Relaxed structures: HgTe

In HgTe, one Hg atom in 16 was replaced by Ge, Se or Sn. All runs used one cell of 32 atoms, in which the atoms and the lattice relaxed.

HgTe (F-43m), relaxed in r2SCAN+rVV10:
{"group": "F-43m", "cell": {"a": 6.526}, "sites": [["Hg", "4a", 0, 0, 0], ["Te", "4d", 0.25, 0.25, 0.75]]}

Ge substituting for Hg in HgTe (F-43m), 1 in 16, relaxed in r2SCAN:
{"group": "I-43m", "cell": {"a": 13.171}, "sites": [["Ge", "2a", 0, 0, 0], ["Hg", "6b", 0, 0, 0.5], ["Hg", "24g", 0.0006, 0.2508, 0.2508], ["Te", "8c", 0.1264, 0.1264, 0.8736], ["Te", "24g", 0.1247, 0.1247, 0.375]]}

Ge substituting for Hg in HgTe (F-43m), 1 in 16, relaxed in PBEsol:
{"group": "I-43m", "cell": {"a": 13.04}, "sites": [["Ge", "2a", 0, 0, 0], ["Hg", "6b", 0, 0, 0.5], ["Hg", "24g", 0.001, 0.2506, 0.2506], ["Te", "8c", 0.1265, 0.1265, 0.8735], ["Te", "24g", 0.1247, 0.3752, 0.6248]]}

Ge substituting for Hg in HgTe (F-43m), 1 in 16, relaxed in r2SCAN+rVV10:
{"group": "I-43m", "cell": {"a": 13.077}, "sites": [["Ge", "2a", 0, 0, 0], ["Hg", "6b", 0, 0, 0.5], ["Hg", "24g", 0.0007, 0.2508, 0.2508], ["Te", "8c", 0.1265, 0.1265, 0.8735], ["Te", "24g", 0.1247, 0.1247, 0.375]]}

Se substituting for Hg in HgTe (F-43m), 1 in 16, relaxed in r2SCAN:
{"group": "R3m", "cell": {"a": 18.478, "c": 11.51}, "sites": [["Hg", "9b", 0.0746, 0.1493, 0.6487], ["Hg", "9b", 0.1671, 0.3341, 0.3628], ["Hg", "9b", 0.1808, 0.0904, 0.3278], ["Hg", "18c", 0.0092, 0.2569, 0.9866], ["Se", "3a", 0, 0, 0.0836], ["Te", "3a", 0, 0, 0.7687], ["Te", "9b", 0.004, 0.502, 0.7672], ["Te", "9b", 0.0809, 0.1617, 0.4066], ["Te", "9b", 0.1732, 0.0866, 0.0832], ["Te", "18c", 0.0064, 0.2515, 0.7422]]}

Se substituting for Hg in HgTe (F-43m), 1 in 16, relaxed in PBEsol:
{"group": "R3m", "cell": {"a": 18.322, "c": 11.393}, "sites": [["Hg", "9b", 0.0761, 0.1523, 0.6551], ["Hg", "9b", 0.1669, 0.3338, 0.3469], ["Hg", "9b", 0.1755, 0.0877, 0.3337], ["Hg", "18c", 0.0049, 0.2539, 0.9879], ["Se", "3a", 0, 0, 0.0815], ["Te", "3a", 0, 0, 0.7696], ["Te", "9b", 0.0041, 0.5021, 0.7602], ["Te", "9b", 0.0819, 0.1637, 0.4108], ["Te", "9b", 0.1737, 0.0869, 0.0867], ["Te", "18c", 0.0047, 0.2507, 0.7426]]}

Se substituting for Hg in HgTe (F-43m), 1 in 16, relaxed in r2SCAN+rVV10:
{"group": "R3m", "cell": {"a": 18.283, "c": 11.401}, "sites": [["Hg", "9b", 0.0728, 0.1456, 0.6454], ["Hg", "9b", 0.167, 0.3339, 0.377], ["Hg", "9b", 0.1854, 0.0927, 0.3237], ["Hg", "18c", 0.0133, 0.2589, 0.9844], ["Se", "3a", 0, 0, 0.0862], ["Te", "3a", 0, 0, 0.7764], ["Te", "9b", 0.0041, 0.5021, 0.775], ["Te", "9b", 0.0798, 0.1595, 0.4034], ["Te", "9b", 0.1744, 0.0872, 0.0795], ["Te", "18c", 0.0084, 0.2524, 0.74]]}

Sn substituting for Hg in HgTe (F-43m), 1 in 16, relaxed in r2SCAN:
{"group": "I-43m", "cell": {"a": 13.224}, "sites": [["Hg", "6b", 0, 0, 0.5], ["Hg", "24g", 0.0014, 0.2527, 0.2527], ["Sn", "2a", 0, 0, 0], ["Te", "8c", 0.133, 0.133, 0.867], ["Te", "24g", 0.1239, 0.1239, 0.3747]]}

Sn substituting for Hg in HgTe (F-43m), 1 in 16, relaxed in PBEsol:
{"group": "I-43m", "cell": {"a": 13.093}, "sites": [["Hg", "6b", 0, 0, 0.5], ["Hg", "24g", 0.0018, 0.2525, 0.2525], ["Sn", "2a", 0, 0, 0], ["Te", "8c", 0.1328, 0.1328, 0.8672], ["Te", "24g", 0.1241, 0.1241, 0.375]]}

Sn substituting for Hg in HgTe (F-43m), 1 in 16, relaxed in r2SCAN+rVV10:
{"group": "I-43m", "cell": {"a": 13.128}, "sites": [["Hg", "6b", 0, 0, 0.5], ["Hg", "24g", 0.0017, 0.2528, 0.2528], ["Sn", "2a", 0, 0, 0], ["Te", "8c", 0.1332, 0.1332, 0.8668], ["Te", "24g", 0.1239, 0.1239, 0.3748]]}
